Relaxed structures: Mg2Ge2PSb3

In Mg2Ge2PSb3, every P atom was replaced by N or Bi. Each began in the structure of Mg2Ge2PSb3, and the atoms and the lattice relaxed within its symmetry.

Mg2Ge2NSb3 (C2), relaxed in PBEsol (VASP):
{"group": "C2", "cell": {"a": 11.723, "b": 6.23, "c": 5.897, "beta": 115.5}, "sites": [["Ge", "4c", 0.1146, 0.4385, 0.417], ["Mg", "4c", 0.0846, 0.0645, 0.7999], ["N", "2b", 0, 0.2726, 0.5], ["Sb", "2a", 0, 0.6806, 0], ["Sb", "4c", 0.2362, 0.7399, 0.7498]]}

Mg2Ge2NSb3 (C2), relaxed in r2SCAN (VASP):
{"group": "C2", "cell": {"a": 12.03, "b": 6.158, "c": 5.924, "beta": 115.64}, "sites": [["Ge", "4c", 0.111, 0.4396, 0.4112], ["Mg", "4c", 0.0933, 0.062, 0.798], ["N", "2b", 0, 0.2721, 0.5], ["Sb", "2a", 0, 0.6889, 0], ["Sb", "4c", 0.2406, 0.7373, 0.7442]]}

Mg2Ge2BiSb3 (C2), relaxed in PBEsol (VASP):
{"group": "C2", "cell": {"a": 13.787, "b": 6.399, "c": 6.528, "beta": 118.0}, "sites": [["Bi", "2b", 0, 0.7555, 0.5], ["Ge", "4c", 0.124, 0.5058, 0.8715], ["Mg", "4c", 0.1322, 0.0106, 0.3624], ["Sb", "2a", 0, 0.2815, 0], ["Sb", "4c", 0.2461, 0.2457, 0.7733]]}

Mg2Ge2BiSb3 (C2), relaxed in r2SCAN (VASP):
{"group": "C2", "cell": {"a": 13.87, "b": 6.423, "c": 6.515, "beta": 117.74}, "sites": [["Bi", "2b", 0, 0.7499, 0.5], ["Ge", "4c", 0.1247, 0.5045, 0.875], ["Mg", "4c", 0.1308, 0.0116, 0.3672], ["Sb", "2a", 0, 0.2782, 0], ["Sb", "4c", 0.248, 0.2504, 0.7733]]}
